Relaxed structures: Al3B5P5As3

In Al3B5P5As3, every P atom was replaced by N or Sb. Each began in the structure of Al3B5P5As3, and the atoms and the lattice relaxed within its symmetry.

Al3B5P5As3 (P3m1), relaxed in LDA (VASP) (doubtful: the result may have an error that comes from the set-up or the analysis):
{"group": "P3m1", "cell": {"a": 3.438, "c": 23.631}, "sites": [["Al", "1a", 0, 0, 0.3669], ["Al", "1c", "2/3", "1/3", 0.5083], ["Al", "1c", "2/3", "1/3", 0.7612], ["As", "1a", 0, 0, 0.9752], ["As", "1c", "2/3", "1/3", 0.0916], ["As", "1c", "2/3", "1/3", 0.3169], ["B", "1a", 0, 0, 0.1209], ["B", "1a", 0, 0, 0.6338], ["B", "1a", 0, 0, 0.8866], ["B", "1c", "2/3", "1/3", 0.0038], ["B", "1c", "2/3", "1/3", 0.2296], ["P", "1a", 0, 0, 0.2042], ["P", "1a", 0, 0, 0.4641], ["P", "1a", 0, 0, 0.7171], ["P", "1c", "2/3", "1/3", 0.6083], ["P", "1c", "2/3", "1/3", 0.8614]]}

Al3B5P5As3 (P3m1), relaxed in mBEEF (VASP) (doubtful: the result may have an error that comes from the set-up or the analysis):
{"group": "P3m1", "cell": {"a": 3.474, "c": 23.625}, "sites": [["Al", "1a", 0, 0, 0.3661], ["Al", "1c", "2/3", "1/3", 0.5068], ["Al", "1c", "2/3", "1/3", 0.7599], ["As", "1a", 0, 0, 0.9751], ["As", "1c", "2/3", "1/3", 0.0922], ["As", "1c", "2/3", "1/3", 0.3191], ["B", "1a", 0, 0, 0.1217], ["B", "1a", 0, 0, 0.6334], ["B", "1a", 0, 0, 0.8861], ["B", "1c", "2/3", "1/3", 0.0039], ["B", "1c", "2/3", "1/3", 0.2314], ["P", "1a", 0, 0, 0.2054], ["P", "1a", 0, 0, 0.4643], ["P", "1a", 0, 0, 0.7172], ["P", "1c", "2/3", "1/3", 0.6072], ["P", "1c", "2/3", "1/3", 0.8603]]}

Al3B5N5As3 (P3m1), unstable to distortion according to a learned potential, relaxed in r2SCAN (VASP) (doubtful: the result may have an error that comes from the set-up or the analysis):
{"group": "P3m1", "cell": {"a": 2.965, "c": 23.048}, "sites": [["Al", "1a", 0, 0, 0.4416], ["Al", "1c", "2/3", "1/3", 0.5525], ["Al", "1c", "2/3", "1/3", 0.7504], ["As", "1a", 0, 0, 0.9452], ["As", "1c", "2/3", "1/3", 0.0693], ["As", "1c", "2/3", "1/3", 0.2908], ["B", "1a", 0, 0, 0.1095], ["B", "1a", 0, 0, 0.6577], ["B", "1a", 0, 0, 0.8546], ["B", "1c", "2/3", "1/3", 0.2002], ["B", "1c", "2/3", "1/3", 0.982], ["N", "1a", 0, 0, 0.1765], ["N", "1a", 0, 0, 0.5251], ["N", "1a", 0, 0, 0.7245], ["N", "1c", "2/3", "1/3", 0.636], ["N", "1c", "2/3", "1/3", 0.8341]]}

Al3B5N5As3 (P3m1), unstable to distortion according to a learned potential, relaxed in PBEsol (GPAW) (doubtful: the result may have an error that comes from the set-up or the analysis):
{"group": "P3m1", "cell": {"a": 2.956, "c": 22.703}, "sites": [["Al", "1a", 0, 0, 0.4331], ["Al", "1c", "2/3", "1/3", 0.5469], ["Al", "1c", "2/3", "1/3", 0.7489], ["As", "1a", 0, 0, 0.9466], ["As", "1c", "2/3", "1/3", 0.0731], ["As", "1c", "2/3", "1/3", 0.2983], ["B", "1a", 0, 0, 0.1147], ["B", "1a", 0, 0, 0.6538], ["B", "1a", 0, 0, 0.8546], ["B", "1c", "2/3", "1/3", 0.2059], ["B", "1c", "2/3", "1/3", 0.9847], ["N", "1a", 0, 0, 0.1824], ["N", "1a", 0, 0, 0.5183], ["N", "1a", 0, 0, 0.7216], ["N", "1c", "2/3", "1/3", 0.6324], ["N", "1c", "2/3", "1/3", 0.8346]]}

Al3B5N5As3 (P3m1), unstable to distortion according to a learned potential, relaxed in mBEEF (VASP) (doubtful: the result may have an error that comes from the set-up or the analysis):
{"group": "P3m1", "cell": {"a": 2.955, "c": 23.283}, "sites": [["Al", "1a", 0, 0, 0.447], ["Al", "1c", "2/3", "1/3", 0.5563], ["Al", "1c", "2/3", "1/3", 0.752], ["As", "1a", 0, 0, 0.9441], ["As", "1c", "2/3", "1/3", 0.0668], ["As", "1c", "2/3", "1/3", 0.2851], ["B", "1a", 0, 0, 0.1062], ["B", "1a", 0, 0, 0.6603], ["B", "1a", 0, 0, 0.8549], ["B", "1c", "2/3", "1/3", 0.1957], ["B", "1c", "2/3", "1/3", 0.9804], ["N", "1a", 0, 0, 0.1725], ["N", "1a", 0, 0, 0.5292], ["N", "1a", 0, 0, 0.7262], ["N", "1c", "2/3", "1/3", 0.6388], ["N", "1c", "2/3", "1/3", 0.8346]]}

Al3B5Sb5As3 (P3m1), relaxed in PBEsol (GPAW) (doubtful: the result may have an error that comes from the set-up or the analysis):
{"group": "P3m1", "cell": {"a": 3.749, "c": 25.904}, "sites": [["Al", "1a", 0, 0, 0.3491], ["Al", "1c", "2/3", "1/3", 0.5022], ["Al", "1c", "2/3", "1/3", 0.7722], ["As", "1a", 0, 0, 0.9843], ["As", "1c", "2/3", "1/3", 0.0893], ["As", "1c", "2/3", "1/3", 0.3115], ["B", "1a", 0, 0, 0.1134], ["B", "1a", 0, 0, 0.6334], ["B", "1a", 0, 0, 0.9033], ["B", "1c", "2/3", "1/3", 0.0085], ["B", "1c", "2/3", "1/3", 0.2303], ["Sb", "1a", 0, 0, 0.2015], ["Sb", "1a", 0, 0, 0.4507], ["Sb", "1a", 0, 0, 0.7208], ["Sb", "1c", "2/3", "1/3", 0.6049], ["Sb", "1c", "2/3", "1/3", 0.8746]]}

Al3B5Sb5As3 (P3m1), relaxed in LDA (VASP) (doubtful: the result may have an error that comes from the set-up or the analysis):
{"group": "P3m1", "cell": {"a": 3.735, "c": 25.791}, "sites": [["Al", "1a", 0, 0, 0.3488], ["Al", "1c", "2/3", "1/3", 0.502], ["Al", "1c", "2/3", "1/3", 0.7723], ["As", "1a", 0, 0, 0.9844], ["As", "1c", "2/3", "1/3", 0.0892], ["As", "1c", "2/3", "1/3", 0.3115], ["B", "1a", 0, 0, 0.1132], ["B", "1a", 0, 0, 0.6333], ["B", "1a", 0, 0, 0.9036], ["B", "1c", "2/3", "1/3", 0.0086], ["B", "1c", "2/3", "1/3", 0.2306], ["Sb", "1a", 0, 0, 0.2015], ["Sb", "1a", 0, 0, 0.4504], ["Sb", "1a", 0, 0, 0.721], ["Sb", "1c", "2/3", "1/3", 0.6047], ["Sb", "1c", "2/3", "1/3", 0.8748]]}

Al3B5Sb5As3 (P3m1), relaxed in mBEEF (VASP) (doubtful: the result may have an error that comes from the set-up or the analysis):
{"group": "P3m1", "cell": {"a": 3.787, "c": 25.767}, "sites": [["Al", "1a", 0, 0, 0.35], ["Al", "1c", "2/3", "1/3", 0.5005], ["Al", "1c", "2/3", "1/3", 0.7698], ["As", "1a", 0, 0, 0.9834], ["As", "1c", "2/3", "1/3", 0.0895], ["As", "1c", "2/3", "1/3", 0.3138], ["B", "1a", 0, 0, 0.1142], ["B", "1a", 0, 0, 0.6327], ["B", "1a", 0, 0, 0.9022], ["B", "1c", "2/3", "1/3", 0.0084], ["B", "1c", "2/3", "1/3", 0.2323], ["Sb", "1a", 0, 0, 0.2031], ["Sb", "1a", 0, 0, 0.4522], ["Sb", "1a", 0, 0, 0.721], ["Sb", "1c", "2/3", "1/3", 0.604], ["Sb", "1c", "2/3", "1/3", 0.873]]}
